Computed properties of BPS2O2 (C2)

This crystal was derived from BPO4 (I-4) by replacing 50% of the O by S in an ordered pattern.

We optimised the atoms and lattice with plane-wave PBEsol in VASP, keeping the symmetry. We then ran the hybrid HSE06@PBE (GPAW) on the result. For comparison we relaxed it with the machine-learned potential MACE-MPA-0.

Computing times, on virtual CPUs of a shared server
Method | k-points | One run
PBEsol (VASP) | 8×8×8 | not given
r2SCAN (GPAW) | 8×8×8 | 6.6 min on 8 CPUs
HSE06@PBE (GPAW) | 5×5×5 | 12 min on 2 CPUs
MACE-MPA-0 | n/a | under 1 s on 1 CPU
One run is the wall time to compute the 6-atom cell from scratch, at fixed geometry with those k-points, plus any analysis of its bands, orbitals and charges, which differs between methods.

A machine-learned potential finds that this structure, once disturbed, distorts and gains at least 14 meV per atom. The HSE06@PBE k-mesh misses a band edge, which was reached by a step of 0.14 eV along the PBEsol bands. The formation energy's elemental references include orthorhombic P and the S8 molecule.

data_BPS2O2
_symmetry_space_group_name_H-M 'C2'
_symmetry_Int_Tables_number 5
_cell_length_a 6.915
_cell_length_b 7.612
_cell_length_c 4.409
_cell_angle_alpha 90
_cell_angle_beta 129.52
_cell_angle_gamma 90
loop_
_atom_site_label
_atom_site_fract_x
_atom_site_fract_y
_atom_site_fract_z
B1 0 0.7687 0.5
O1 0.3829 0.3718 0.141
S1 0.2655 0.1237 0.4958
P1 0 0.9903 0

At 0 K, PBEsol finds no imaginary vibration at the zone centre, though MACE-MPA-0 finds it unstable against strain.

Property | Method and value
Band gap (eV) | PBEsol gives 2.63, HSE06@PBE gives 3.88
Formation energy (eV/atom) | PBEsol gives −1.226, MACE-MPA-0 gives −1.198
Volume per atom (Å³) | PBEsol gives 14.92, MACE-MPA-0 gives 15.53
Mean static permittivity | PBEsol gives 7.2
Bulk modulus (GPa) | PBEsol gives 50

In PBEsol the gap is indirect; the valence edge is mainly S p.